Crystal record: Pb2ZnTe3 (Imm2)

This crystal was modelled from Cd2HgTe3 (Imm2; itself made from CdTe by substitution) by replacing Cd by Pb, then replacing Hg by Zn.

Structure relaxed by r2SCAN in the program VASP. Also run on that structure: revTPSS (VASP). Relaxed separately: PBE (VASP) and the machine-learned potential PET-OMat-S.

Computing times, on virtual CPUs of a shared server
Method | k-points | One run
r2SCAN (VASP) | 8×8×8 | not given
r2SCAN (GPAW) | 8×8×8 | 31 min on 8 CPUs
PBE (VASP) | 8×8×8 | not given
revTPSS (VASP) | 8×8×8 | not given
PET-OMat-S | n/a | under 1 s on 1 CPU
One run is the wall time to compute the 6-atom cell from scratch, at fixed geometry with those k-points, plus any analysis of its bands, orbitals and charges, which differs between methods.

Spin-orbit coupling is left out of the properties listed below, though the crystal holds Pb and Te.

Property | r2SCAN | PBE | PET-OMat-S | revTPSS
Band gap (eV) | 0.67 | 0.42 | n/a | 0.47
Formation energy (eV/atom) | −0.427 | −0.333 | −0.346 | n/a
Volume per atom (Å³) | 34.19 | 34.55 | 34.79 | n/a
Bulk modulus (GPa) | n/a | n/a | 17 | n/a
Harmonic-mean electron mass (m_e) | 0.301 | 0.316 | n/a | n/a
Harmonic-mean hole mass (m_e) | 0.26 | 0.24 | n/a | n/a

In r2SCAN the gap is indirect; the valence edge is mainly Te p; the conduction edge is mainly Te p, Pb p and Zn s.

At 0 K, PET-OMat-S finds no imaginary vibration in a supercell of 24 atoms.

data_Pb2ZnTe3
_symmetry_space_group_name_H-M 'Imm2'
_symmetry_Int_Tables_number 44
_cell_length_a 4.497
_cell_length_b 18.137
_cell_length_c 5.031
_cell_angle_alpha 90
_cell_angle_beta 90
_cell_angle_gamma 90
loop_
_atom_site_label
_atom_site_fract_x
_atom_site_fract_y
_atom_site_fract_z
Pb1 0 0.3359 0.0844
Te1 0 0.1431 0.1752
Te2 0 0.5 0.2228
Zn1 0 0 0.0079

Zn has 4 Te at 2.67 to 2.73 Å.